B5AlP5As (P3m1)

This crystal was derived from Ga5AlP5As (P3m1; itself made from GaP by substitution) by replacing Ga by B.

Method
r2SCAN: meta-GGA DFT (VASP), gave the structure
HSE06: hybrid DFT (VASP), at the r2SCAN geometry
PBEsol: plane-wave DFT (VASP), relaxed for itself
PET-OMAD-S: machine-learned potential, relaxed for itself

Computing times, on virtual CPUs of a shared Intel Xeon server
Method | k-points | One run
r2SCAN (VASP) | 12×12×2 | 5 min on 1 CPU
PBEsol (VASP) | 12×12×2 | 1.8 min on 1 CPU
SCAN (VASP) | 12×12×2 | 8.2 min on 1 CPU
mTASK (VASP) | 12×12×2 | 6.2 min on 1 CPU
HSE06 (VASP) | 6×6×1 | 2.7 min on 8 CPUs
PET-OMAD-S | n/a | under 1 s on 1 CPU
One run is the wall time to compute the 12-atom cell from scratch, at fixed geometry with those k-points, plus any analysis of its bands, orbitals and charges, which differs between methods.

The formation energy's elemental references include orthorhombic P. The density of states is a broadened average over interpolated bands, and can be 20% or more from the value at the Fermi level itself.

Structure
The crystal is trigonal (P3m1). Its primitive cell in POSCAR format:
B5AlP5As
1.0
3.3107 0 0
-1.6553 2.8671 0
0 0 16.8011
Al P B As
1 5 5 1
Direct
0.3333 0.6667 0.0012
0.6667 0.3333 0.2998
0.3333 0.6667 0.1426
0.6667 0.3333 0.623
0.6667 0.3333 0.9353
0.3333 0.6667 0.78
0.6667 0.3333 0.181
0.6667 0.3333 0.5056
0.3333 0.6667 0.3376
0.6667 0.3333 0.8179
0.3333 0.6667 0.6617
0.3333 0.6667 0.4623

Properties
Band gap (eV): r2SCAN gives 0.07, HSE06 gives 0.47, PBEsol gives 0.00
Formation energy (eV/atom): r2SCAN gives −0.299, PBEsol gives −0.234, PET-OMAD-S gives −0.247
Volume per atom (Å³): r2SCAN gives 13.29, PBEsol gives 13.12, PET-OMAD-S gives 13.11
Bulk modulus (GPa): PET-OMAD-S gives 134
Density of states within 0.4 eV of E_F (states/eV per atom): PBEsol gives 0.13

Stability
At 0 K, PET-OMAD-S finds no imaginary vibration in a supercell of 48 atoms.